Relaxed structures: FeGa

In FeGa, one Fe atom in 13 (site 1 of 3) was replaced by Li, Mg or Au. All runs used one cell of 26 atoms, in which the atoms and the lattice relaxed.

Li substituting for Fe (site 1 of 3) in FeGa (R-3m), 1 in 13, spin-polarized, relaxed in PBEsol:
{"group": "R-3m", "cell": {"a": 12.249, "c": 7.561}, "sites": [["Fe", "18h", 0.0737, 0.1474, 0.2492], ["Fe", "18h", 0.1001, 0.5501, 0.249], ["Ga", "3b", 0, 0, 0.5], ["Ga", "18f", 0, 0.3886, 0], ["Ga", "18h", 0.1026, 0.5513, 0.5901], ["Li", "3a", 0, 0, 0]]}

Li substituting for Fe (site 1 of 3) in FeGa (R-3m), 1 in 13, spin-polarized, relaxed in r2SCAN (doubtful):
{"group": "R-3m", "cell": {"a": 12.472, "c": 7.698}, "sites": [["Fe", "18h", 0.0733, 0.1467, 0.2517], ["Fe", "18h", 0.1041, 0.552, 0.2528], ["Ga", "3b", 0, 0, 0.5], ["Ga", "18f", 0, 0.3894, 0], ["Ga", "18h", 0.1014, 0.5507, 0.5926], ["Li", "3a", 0, 0, 0]]}

Mg substituting for Fe (site 1 of 3) in FeGa (R-3m), 1 in 13, spin-polarized, relaxed in PBEsol:
{"group": "R-3m", "cell": {"a": 12.392, "c": 7.561}, "sites": [["Fe", "18h", 0.0755, 0.1509, 0.2539], ["Fe", "18h", 0.1009, 0.5504, 0.2485], ["Ga", "3b", 0, 0, 0.5], ["Ga", "18f", 0, 0.3885, 0], ["Ga", "18h", 0.099, 0.5495, 0.5891], ["Mg", "3a", 0, 0, 0]]}

Mg substituting for Fe (site 1 of 3) in FeGa (R-3m), 1 in 13, spin-polarized, relaxed in r2SCAN:
{"group": "R-3m", "cell": {"a": 12.633, "c": 7.647}, "sites": [["Fe", "18h", 0.0756, 0.1512, 0.258], ["Fe", "18h", 0.1042, 0.5521, 0.2511], ["Ga", "3b", 0, 0, 0.5], ["Ga", "18f", 0, 0.389, 0], ["Ga", "18h", 0.0983, 0.5491, 0.5915], ["Mg", "3a", 0, 0, 0]]}

Au substituting for Fe (site 1 of 3) in FeGa (R-3m), 1 in 13, spin-polarized, relaxed in PBEsol:
{"group": "R-3m", "cell": {"a": 12.427, "c": 7.664}, "sites": [["Au", "3a", 0, 0, 0], ["Fe", "18h", 0.0758, 0.1516, 0.2614], ["Fe", "18h", 0.1001, 0.55, 0.2499], ["Ga", "3b", 0, 0, 0.5], ["Ga", "18f", 0, 0.3872, 0], ["Ga", "18h", 0.0983, 0.5491, 0.5878]]}

Au substituting for Fe (site 1 of 3) in FeGa (R-3m), 1 in 13, spin-polarized, relaxed in r2SCAN:
{"group": "R-3m", "cell": {"a": 12.59, "c": 7.8}, "sites": [["Au", "3a", 0, 0, 0], ["Fe", "18h", 0.0751, 0.1501, 0.2622], ["Fe", "18h", 0.1025, 0.5513, 0.2522], ["Ga", "3b", 0, 0, 0.5], ["Ga", "18f", 0, 0.3881, 0], ["Ga", "18h", 0.0977, 0.5488, 0.5888]]}
